Relaxed structures: TiPtGe

Hydrostatic pressure was applied to TiPtGe. The atoms and the lattice relaxed at each pressure.

TiPtGe (F-43m), relaxed in SCAN (GPAW):
{"group": "F-43m", "cell": {"a": 5.898}, "sites": [["Ge", "4b", 0, 0, 0.5], ["Pt", "4c", 0.25, 0.25, 0.25], ["Ti", "4a", 0, 0, 0]]}

TiPtGe (F-43m), relaxed in HSE12s (VASP):
{"group": "F-43m", "cell": {"a": 5.917}, "sites": [["Ge", "4b", 0, 0, 0.5], ["Pt", "4c", 0.25, 0.25, 0.25], ["Ti", "4a", 0, 0, 0]]}

TiPtGe (F-43m), at 5 GPa, relaxed in r2SCAN (VASP):
{"group": "F-43m", "cell": {"a": 5.895}, "sites": [["Ge", "4b", 0, 0, 0.5], ["Pt", "4c", 0.25, 0.25, 0.25], ["Ti", "4a", 0, 0, 0]]}

TiPtGe (F-43m), at 5 GPa, relaxed in PBEsol (Quantum ESPRESSO):
{"group": "F-43m", "cell": {"a": 5.864}, "sites": [["Ge", "4b", 0, 0, 0.5], ["Pt", "4c", 0.25, 0.25, 0.25], ["Ti", "4a", 0, 0, 0]]}

TiPtGe (F-43m), at 5 GPa, relaxed in OFR2 (VASP):
{"group": "F-43m", "cell": {"a": 5.87}, "sites": [["Ge", "4b", 0, 0, 0.5], ["Pt", "4c", 0.25, 0.25, 0.25], ["Ti", "4a", 0, 0, 0]]}

TiPtGe (F-43m), at 5 GPa, relaxed in SCAN (GPAW):
{"group": "F-43m", "cell": {"a": 5.847}, "sites": [["Ge", "4b", 0, 0, 0.5], ["Pt", "4c", 0.25, 0.25, 0.25], ["Ti", "4a", 0, 0, 0]]}

TiPtGe (F-43m), at 5 GPa, relaxed in HSE06 (VASP):
{"group": "F-43m", "cell": {"a": 5.878}, "sites": [["Ge", "4b", 0, 0, 0.5], ["Pt", "4c", 0.25, 0.25, 0.25], ["Ti", "4a", 0, 0, 0]]}

TiPtGe (F-43m), at 5 GPa, relaxed in HSE12s (VASP):
{"group": "F-43m", "cell": {"a": 5.866}, "sites": [["Ge", "4b", 0, 0, 0.5], ["Pt", "4c", 0.25, 0.25, 0.25], ["Ti", "4a", 0, 0, 0]]}

TiPtGe (F-43m), at 10 GPa, relaxed in r2SCAN (VASP):
{"group": "F-43m", "cell": {"a": 5.846}, "sites": [["Ge", "4b", 0, 0, 0.5], ["Pt", "4c", 0.25, 0.25, 0.25], ["Ti", "4a", 0, 0, 0]]}

TiPtGe (F-43m), at 10 GPa, relaxed in PBEsol (Quantum ESPRESSO):
{"group": "F-43m", "cell": {"a": 5.815}, "sites": [["Ge", "4b", 0, 0, 0.5], ["Pt", "4c", 0.25, 0.25, 0.25], ["Ti", "4a", 0, 0, 0]]}

TiPtGe (F-43m), at 10 GPa, relaxed in OFR2 (VASP):
{"group": "F-43m", "cell": {"a": 5.823}, "sites": [["Ge", "4b", 0, 0, 0.5], ["Pt", "4c", 0.25, 0.25, 0.25], ["Ti", "4a", 0, 0, 0]]}

TiPtGe (F-43m), at 10 GPa, relaxed in SCAN (GPAW):
{"group": "F-43m", "cell": {"a": 5.801}, "sites": [["Ge", "4b", 0, 0, 0.5], ["Pt", "4c", 0.25, 0.25, 0.25], ["Ti", "4a", 0, 0, 0]]}

TiPtGe (F-43m), at 10 GPa, relaxed in HSE06 (VASP):
{"group": "F-43m", "cell": {"a": 5.831}, "sites": [["Ge", "4b", 0, 0, 0.5], ["Pt", "4c", 0.25, 0.25, 0.25], ["Ti", "4a", 0, 0, 0]]}

TiPtGe (F-43m), at 10 GPa, relaxed in HSE12s (VASP):
{"group": "F-43m", "cell": {"a": 5.819}, "sites": [["Ge", "4b", 0, 0, 0.5], ["Pt", "4c", 0.25, 0.25, 0.25], ["Ti", "4a", 0, 0, 0]]}

TiPtGe (F-43m), at 15 GPa, relaxed in r2SCAN (VASP):
{"group": "F-43m", "cell": {"a": 5.803}, "sites": [["Ge", "4b", 0, 0, 0.5], ["Pt", "4c", 0.25, 0.25, 0.25], ["Ti", "4a", 0, 0, 0]]}

TiPtGe (F-43m), at 15 GPa, relaxed in PBEsol (Quantum ESPRESSO):
{"group": "F-43m", "cell": {"a": 5.772}, "sites": [["Ge", "4b", 0, 0, 0.5], ["Pt", "4c", 0.25, 0.25, 0.25], ["Ti", "4a", 0, 0, 0]]}

TiPtGe (F-43m), at 15 GPa, relaxed in OFR2 (VASP):
{"group": "F-43m", "cell": {"a": 5.781}, "sites": [["Ge", "4b", 0, 0, 0.5], ["Pt", "4c", 0.25, 0.25, 0.25], ["Ti", "4a", 0, 0, 0]]}

TiPtGe (F-43m), at 15 GPa, relaxed in SCAN (GPAW):
{"group": "F-43m", "cell": {"a": 5.76}, "sites": [["Ge", "4b", 0, 0, 0.5], ["Pt", "4c", 0.25, 0.25, 0.25], ["Ti", "4a", 0, 0, 0]]}

TiPtGe (F-43m), at 15 GPa, relaxed in HSE06 (VASP):
{"group": "F-43m", "cell": {"a": 5.788}, "sites": [["Ge", "4b", 0, 0, 0.5], ["Pt", "4c", 0.25, 0.25, 0.25], ["Ti", "4a", 0, 0, 0]]}

TiPtGe (F-43m), at 15 GPa, relaxed in HSE12s (VASP):
{"group": "F-43m", "cell": {"a": 5.778}, "sites": [["Ge", "4b", 0, 0, 0.5], ["Pt", "4c", 0.25, 0.25, 0.25], ["Ti", "4a", 0, 0, 0]]}
